Co3Ni2Ru (P-3m1)

This crystal was derived from Co3Ni2Cu (P-3m1; itself made from Ni by substitution) by replacing Cu by Ru.

How was it computed?
Quantum ESPRESSO relaxed the cell in PBE, with GBRV 1.5 ultrasoft PBE pseudopotentials, cutoffs of 50 Ry for the orbitals and 400 Ry for the density, and Gaussian smearing of 0.1 eV. A copy was also relaxed with the machine-learned potential SevenNet-l3i5 and rev-vdW-DF2 (VASP).

Computing times, on virtual CPUs of a shared server
Method | k-points | One run
PBE (Quantum ESPRESSO) | 17×17×3 | 7.6 min on 8 CPUs
rev-vdW-DF2 (VASP) | 17×17×3 | not given
SevenNet-l3i5 | n/a | under 1 s on 1 CPU
One run is the wall time to compute the 6-atom cell from scratch, at fixed geometry with those k-points, plus any analysis of its bands, orbitals and charges, which differs between methods.

The density of states is a broadened average over interpolated bands, and can be 20% or more from the value at the Fermi level itself. The spins were started parallel, and another order may lie lower.

Where are the atoms?
{"space_group": "P-3m1 (No. 164)", "abc_angstrom": [2.546, 2.546, 12.323], "angles": [90, 90, 120], "sites": [["Co", "2d", 0.6667, 0.3333, 0.338], ["Co", "1b", 0, 0, 0.5], ["Ni", "2d", 0.3333, 0.6667, 0.1735], ["Ru", "1a", 0, 0, 0]]}

What is known of its stability?
At 0 K, SevenNet-l3i5 finds no imaginary vibration at the zone centre. In PBE it is unstable against its elements.

What does the calculation predict?
Property | PBE | SevenNet-l3i5 | rev-vdW-DF2
Formation energy (eV/atom) | 0.097 | 0.034 | 0.103
Spin moment per atom (μB) | 1.03 | n/a | 0.95
Volume per atom (Å³) | 11.53 | 11.45 | 11.27
Bulk modulus (GPa) | n/a | 237 | n/a
Density of states at E_F (states/eV per atom) | 1.29 | n/a | 1.33

It has no band gap in PBE, and the states at the Fermi level are mainly Co d and Ni d.